Relaxed structures: Pb2ZrTiO6

In Pb2ZrTiO6, every Zr atom was replaced by Sn or Hf. Each began in the structure of Pb2ZrTiO6, and the atoms and the lattice relaxed within its symmetry.

Pb2SnTiO6 (Amm2), relaxed in PBE (GPAW):
{"group": "Amm2", "cell": {"a": 3.869, "b": 7.762, "c": 9.916}, "sites": [["O", "2a", 0, 0, 0.4823], ["O", "2a", 0, 0, 0.9926], ["O", "2b", 0.5, 0, 0.2227], ["O", "2b", 0.5, 0, 0.7516], ["O", "4e", 0.5, 0.2469, 0.9897], ["Pb", "4d", 0, 0.2385, 0.8296], ["Sn", "2b", 0.5, 0, 0.5538], ["Ti", "2b", 0.5, 0, 0.0487]]}
